Computed properties of LuCdSn2 (P4/nmm)

This crystal was modelled from LuZnSn2 (P4/nmm) by replacing Zn by Ga, then replacing Ga by Cd.

The geometry is from r2SCAN (our DFT code, 500 eV cutoff) under symmetry constraints. Values from PBEsol (our DFT code) and the machine-learned potential PET-OMAD-S follow a separate relaxation.

Computing times, on virtual CPUs of a shared AMD EPYC server
Method | k-points | One run
r2SCAN (our DFT code) | 8×8×4 | 67 s on 1 CPU
r2SCAN (VASP) | 8×8×4 | not given
PBEsol (our DFT code) | 8×8×4 | 44 s on 1 CPU
r2SCAN+rVV10+SOC (our DFT code) | 8×8×4 | 56 s on 4 CPUs
HSE06 (our DFT code) | 7×7×3 | 42 s on 6 CPUs
HISS+SOC (our DFT code) | 7×7×3 | 2.4 min on 16 CPUs
PET-OMAD-S | n/a | under 1 s on 1 CPU
One run is the wall time to compute the 8-atom cell from scratch, at fixed geometry with those k-points, plus any analysis of its bands, orbitals and charges, which differs between methods.

The density of states is a broadened average over interpolated bands, and can be 20% or more from the value at the Fermi level itself.

The crystal is tetragonal (P4/nmm). Its primitive cell in fractional coordinates:
a, b, c = 4.342, 4.342, 10.162 Å; α, β, γ = 90°, 90°, 90°
Cd 0 0 0
Cd 0.5 0.5 0
Sn 0 0 0.5
Sn 0.5 0.5 0.5
Sn 0.5 0 0.7912
Sn 0 0.5 0.2088
Lu 0.5 0 0.2633
Lu 0 0.5 0.7367

Property | Method and value
Formation energy (eV/atom) | r2SCAN gives −0.379, PBEsol gives −0.434, PET-OMAD-S gives −0.444
Volume per atom (Å³) | r2SCAN gives 23.95, PBEsol gives 23.16, PET-OMAD-S gives 23.40
Bulk modulus (GPa) | PBEsol gives 69, PET-OMAD-S gives 66
Density of states at E_F (states/eV per atom) | r2SCAN gives 0.41, PBEsol gives 0.43
Shear modulus (GPa) | PBEsol gives 35, PET-OMAD-S gives 26
Debye temperature from elasticity (K) | PBEsol gives 225, PET-OMAD-S gives 196
Highest phonon at Γ (cm⁻¹) | PBEsol gives 151, PET-OMAD-S gives 144

It has no band gap in r2SCAN, and the states at the Fermi level are mainly Sn p and Lu d. It has none in HSE06 or HISS+SOC either.

At 0 K, PBEsol finds no imaginary vibration at the zone centre.